Crystal record: HfTa3CN3 (P3m1)

This crystal was modelled from HfZr3CN3 (P3m1; itself made from ZrN by substitution) by replacing Zr by Ta.

Our DFT code relaxed the cell in r2SCAN, with our DFT code's soft PAW datasets, plane waves to 500 eV, Gaussian smearing of 0.1 eV. A copy was also relaxed with PBEsol (our DFT code).

Computing times, on virtual CPUs of a shared AMD EPYC server
Method | k-points | One run
r2SCAN (our DFT code) | 14×14×4 | 66 s on 1 CPU
PBEsol (our DFT code) | 14×14×4 | 43 s on 1 CPU
r2SCAN-L (VASP) | 14×14×4 | not given
r2SCAN+SOC (our DFT code) | 14×14×4 | 2.4 min on 1 CPU
HSE06 (our DFT code) | 11×11×3 | 51 s on 4 CPUs
HISS+SOC (our DFT code) | 11×11×3 | 2 min on 16 CPUs
One run is the wall time to compute the 8-atom cell from scratch, at fixed geometry with those k-points, plus any analysis of its bands, orbitals and charges, which differs between methods.

The formation energy's elemental references include diamond-cubic C. The resistivity is only the part that phonons cause in a perfect, ordered crystal, by the Boltzmann equation with harmonic phonons and no thermal expansion. In tests, half of 74 compounds measured 1.1 to 2 times r2SCAN's value, or 1.2 to 2.1 times PBEsol's, in part from their defects. A quarter measured more, carbides often several times as much, and a few about a third less than was computed. Spin-orbit coupling is left out, and can matter with Hf or Ta: in tests with Ta, W, Re, Ir and Pt, leaving it out put the resistivity 4 to 36% low. The mean over directions is the inverse of the mean conductivity, and is near a polycrystal's value.

The crystal is trigonal (P3m1). Its primitive cell in extended XYZ format, in Å:
8
Lattice="3.0297 0 0 -1.5148 2.6238 0 0 0 11.0048" pbc="T T T"
C 0 0 5.501
N 0 0 10.959
N 0 0 2.77
N 0 0 8.282
Ta 1.515 0.875 4.15
Ta 1.515 0.875 9.629
Ta 0 1.749 6.83
Hf 0 1.749 1.4

Method | Formation energy (eV/atom) | Volume per atom (Å³) | Resistivity from phonons at 300 K (mean over directions), in μΩ cm | Bulk modulus (GPa)
r2SCAN | −1.244 | 10.93 | 49.9 | n/a
PBEsol | −1.242 | 10.77 | 37.3 | 332

It has no band gap in r2SCAN, and the states at the Fermi level are mainly Ta d and Hf d. It has none in HSE06 or HISS+SOC either.

At 0 K, r2SCAN finds no imaginary vibration in a supercell of 400 atoms.